Crystal record: TaNbW3MoN6 (Amm2)

TaNbW3MoN6 was modelled from Ta2W3MoN6 (Amm2; itself made from WN by substitution) by replacing 50% of the Ta by Nb in an ordered pattern.

How was it computed?
The geometry is from PBE (VASP, 520 eV cutoff) under symmetry constraints. Values from the machine-learned potential PET-MAD-S 1.6 follow a separate relaxation.

Computing times, on virtual CPUs of a shared server
Method | k-points | One run
PBE (VASP) | 10×5×10 | 4.4 min on 2 CPUs
r2SCAN (VASP) | 10×5×10 | 2.6 min on 8 CPUs
PET-MAD-S 1.6 | n/a | under 1 s on 1 CPU
One run is the wall time to compute the 12-atom cell from scratch, at fixed geometry with those k-points, plus any analysis of its bands, orbitals and charges, which differs between methods.

The density of states is a broadened average over interpolated bands, and can be 20% or more from the value at the Fermi level itself.

Where are the atoms?
data_TaNbW3MoN6
_symmetry_space_group_name_H-M 'Amm2'
_symmetry_Int_Tables_number 38
_cell_length_a 5.768
_cell_length_b 2.902
_cell_length_c 15.092
_cell_angle_alpha 90
_cell_angle_beta 90
_cell_angle_gamma 90
loop_
_atom_site_label
_atom_site_fract_x
_atom_site_fract_y
_atom_site_fract_z
N1 0.2554 0 0.4442
N2 0.245 0 0.7779
N3 0.2539 0 0.1118
Mo1 0.5 0 0.3322
Nb1 0 0 0.9986
Ta1 0 0 0.6679
W1 0.5 0 0.9996
W2 0 0 0.3326
W3 0.5 0 0.6681

What does the calculation predict?
Property | PBE | PET-MAD-S 1.6
Formation energy (eV/atom) | −0.491 | −0.597
Volume per atom (Å³) | 10.52 | 10.35
Bulk modulus (GPa) | n/a | 292
Density of states within 0.4 eV of E_F (states/eV per atom) | 0.45 | n/a

It has no band gap in PBE, and the states at the Fermi level are mainly W d and Mo d.

What is known of its stability?
At 0 K, PET-MAD-S 1.6 finds no imaginary vibration in a supercell of 24 atoms.